Relaxed structures: RhCu5

The outermost plane of Cu on both faces of a (010) film of RhCu5 was replaced by Ni, Ag or Pt. The film has 24 atoms in its cell. They relaxed, at the in-plane lattice that an earlier step gave it.

A (010) film of RhCu5, about 7 Å thick, relaxed in PBEsol:
24
Lattice="5.0977 0.0079 0 -2.3411 7.6117 0 0 0 18.4499" pbc="T T F"
Cu 3.821 1.283 6.538
Rh -1.171 3.806 6.502
Cu -1.065 6.336 6.538
Cu 1.312 1.328 6.563
Cu 1.378 3.81 6.567
Cu 1.445 6.292 6.563
Rh 0 0 8.261
Cu 2.549 0.004 8.292
Cu 2.611 2.536 8.325
Cu 0.072 2.56 8.321
Cu 0.146 5.084 8.325
Cu 2.684 5.06 8.321
Cu 1.316 1.278 10.125
Cu 3.855 1.254 10.129
Cu 1.44 6.341 10.125
Cu -1.098 6.365 10.129
Rh -1.171 3.806 10.189
Cu 1.378 3.81 10.158
Rh 0 0 11.948
Cu 2.549 0.004 11.883
Cu 0.106 2.53 11.912
Cu 2.615 2.486 11.887
Cu 0.141 5.133 11.887
Cu 2.651 5.089 11.912

A (010) film of RhCu5, about 7 Å thick, relaxed in r2SCAN:
24
Lattice="5.0977 0.0079 0 -2.3411 7.6117 0 0 0 18.4499" pbc="T T F"
Cu 1.312 1.33 6.541
Cu 3.819 1.281 6.515
Rh -1.171 3.806 6.471
Cu 1.378 3.81 6.543
Cu -1.063 6.339 6.515
Cu 1.445 6.289 6.541
Rh 0 0 8.251
Cu 2.549 0.004 8.283
Cu 2.611 2.534 8.317
Cu 0.072 2.565 8.312
Cu 0.146 5.086 8.317
Cu 2.685 5.055 8.312
Cu 3.855 1.249 10.138
Cu 1.316 1.28 10.133
Cu 1.44 6.339 10.133
Cu -1.099 6.371 10.138
Rh -1.171 3.806 10.199
Cu 1.378 3.81 10.167
Cu 2.549 0.004 11.907
Cu 0.108 2.533 11.935
Cu 2.615 2.484 11.909
Cu 0.141 5.136 11.909
Cu 2.649 5.087 11.935
Rh 0 0 11.979

A (010) film of RhCu5, about 7 Å thick, with Ni for the outermost Cu, spin-polarized, relaxed in PBEsol:
24
Lattice="5.0977 0.0079 0 -2.3411 7.6117 0 0 0 18.4475" pbc="T T F"
Rh -1.171 3.806 6.509
Ni 3.798 1.339 6.592
Ni 1.325 1.38 6.61
Ni 1.378 3.81 6.624
Ni 1.431 6.239 6.61
Ni -1.041 6.28 6.592
Rh 0 0 8.146
Cu 2.549 0.004 8.261
Cu 0.063 2.569 8.346
Cu 2.693 5.051 8.346
Cu 2.612 2.555 8.365
Cu 0.145 5.065 8.365
Cu 3.864 1.245 10.102
Cu 1.315 1.259 10.083
Cu -1.107 6.375 10.102
Cu 1.441 6.361 10.083
Cu 1.378 3.81 10.187
Rh -1.171 3.806 10.302
Ni 2.549 0.004 11.823
Ni 2.602 2.433 11.838
Ni 0.155 5.186 11.838
Rh 0 0 11.939
Ni 0.129 2.474 11.856
Ni 2.628 5.145 11.856

A (010) film of RhCu5, about 7 Å thick, with Ni for the outermost Cu, spin-polarized, relaxed in r2SCAN (doubtful):
24
Lattice="5.0977 0.0079 0 -2.3411 7.6117 0 0 0 18.4475" pbc="T T F"
Ni 3.801 1.324 6.548
Rh -1.171 3.806 6.463
Ni -1.044 6.295 6.548
Ni 1.315 1.362 6.563
Ni 1.378 3.81 6.589
Ni 1.441 6.258 6.563
Rh 0 0 8.138
Cu 2.549 0.004 8.257
Cu 2.61 2.547 8.344
Cu 0.063 2.577 8.335
Cu 2.693 5.043 8.335
Cu 0.146 5.073 8.344
Cu 3.864 1.237 10.112
Cu 1.317 1.267 10.103
Cu -1.107 6.383 10.112
Cu 1.44 6.353 10.103
Cu 1.378 3.81 10.19
Rh -1.171 3.806 10.309
Ni 2.549 0.004 11.859
Ni 0.126 2.49 11.9
Ni 2.612 2.452 11.885
Ni 2.63 5.13 11.9
Ni 0.145 5.168 11.885
Rh 0 0 11.984

A (010) film of RhCu5, about 7 Å thick, with Ag for the outermost Cu, relaxed in PBEsol:
24
Lattice="5.0977 0.0079 0 -2.3411 7.6117 0 0 0 18.4475" pbc="T T F"
Ag 0.608 1.306 5.818
Ag 2.149 6.314 5.818
Ag 3.175 1.234 6.257
Ag 1.378 3.81 6.333
Ag -0.418 6.385 6.257
Rh -1.171 3.806 6.495
Rh 0 0 8.15
Cu 0.045 2.538 8.311
Cu 2.711 5.082 8.311
Cu 2.549 0.004 8.427
Cu 2.633 2.56 8.381
Cu 0.124 5.06 8.381
Cu 1.378 3.81 10.02
Cu 1.295 1.254 10.067
Cu 3.882 1.276 10.137
Cu -1.125 6.344 10.137
Cu 1.462 6.365 10.067
Rh -1.171 3.806 10.297
Rh 0 0 11.953
Ag 2.549 0.004 12.114
Ag 0.752 2.58 12.191
Ag 2.004 5.04 12.191
Ag 3.319 2.508 12.629
Ag -0.562 5.112 12.629

A (010) film of RhCu5, about 7 Å thick, with Ag for the outermost Cu, relaxed in r2SCAN:
24
Lattice="5.0977 0.0079 0 -2.3411 7.6117 0 0 0 18.4475" pbc="T T F"
Ag 0.578 1.309 5.699
Ag 2.179 6.311 5.699
Ag 3.146 1.242 6.231
Ag -0.389 6.378 6.231
Ag 1.378 3.81 6.292
Rh -1.171 3.806 6.482
Rh 0 0 8.099
Cu 0.05 2.542 8.308
Cu 2.707 5.078 8.308
Cu 2.549 0.004 8.424
Cu 2.644 2.565 8.389
Cu 0.112 5.054 8.389
Cu 1.378 3.81 10.023
Cu 1.283 1.249 10.059
Cu 3.878 1.272 10.139
Cu -1.121 6.347 10.139
Cu 1.474 6.371 10.059
Rh -1.171 3.806 10.348
Rh 0 0 11.965
Ag 2.549 0.004 12.156
Ag 0.781 2.572 12.216
Ag 1.975 5.048 12.216
Ag 3.35 2.505 12.749
Ag -0.593 5.115 12.749

A (010) film of RhCu5, about 7 Å thick, with Pt for the outermost Cu, relaxed in PBEsol:
24
Lattice="5.0977 0.0079 0 -2.3411 7.6117 0 0 0 18.4475" pbc="T T F"
Pt 4.353 1.314 6.096
Pt -1.596 6.306 6.096
Pt 1.793 1.148 6.368
Rh -1.171 3.806 6.383
Pt 1.378 3.81 6.395
Pt 0.964 6.471 6.368
Rh 0 0 8.254
Cu 0.113 2.534 8.263
Cu 2.72 2.522 8.296
Cu 0.037 5.098 8.296
Cu 2.644 5.085 8.263
Cu 2.549 0.004 8.506
Cu 1.378 3.81 9.941
Cu 1.207 1.292 10.151
Cu 3.814 1.279 10.185
Rh -1.171 3.806 10.193
Cu -1.058 6.34 10.185
Cu 1.549 6.327 10.151
Rh 0 0 12.065
Pt 2.549 0.004 12.052
Pt 2.134 2.665 12.08
Pt 0.622 4.954 12.08
Pt -0.425 2.5 12.351
Pt 3.182 5.119 12.351

A (010) film of RhCu5, about 7 Å thick, with Pt for the outermost Cu, relaxed in r2SCAN:
24
Lattice="5.0977 0.0079 0 -2.3411 7.6117 0 0 0 18.4475" pbc="T T F"
Pt 4.363 1.311 6.049
Pt -1.606 6.308 6.049
Pt 1.803 1.155 6.339
Pt 0.953 6.465 6.339
Rh -1.171 3.806 6.352
Pt 1.378 3.81 6.369
Rh 0 0 8.238
Cu 0.109 2.539 8.256
Cu 2.717 2.525 8.294
Cu 0.039 5.095 8.294
Cu 2.648 5.081 8.256
Cu 2.549 0.004 8.497
Cu 1.378 3.81 9.951
Cu 1.21 1.289 10.154
Cu 3.818 1.275 10.191
Rh -1.171 3.806 10.21
Cu -1.062 6.344 10.191
Cu 1.547 6.331 10.154
Rh 0 0 12.096
Pt 2.549 0.004 12.079
Pt 2.124 2.659 12.108
Pt 0.633 4.961 12.108
Pt -0.436 2.502 12.399
Pt 3.192 5.117 12.399
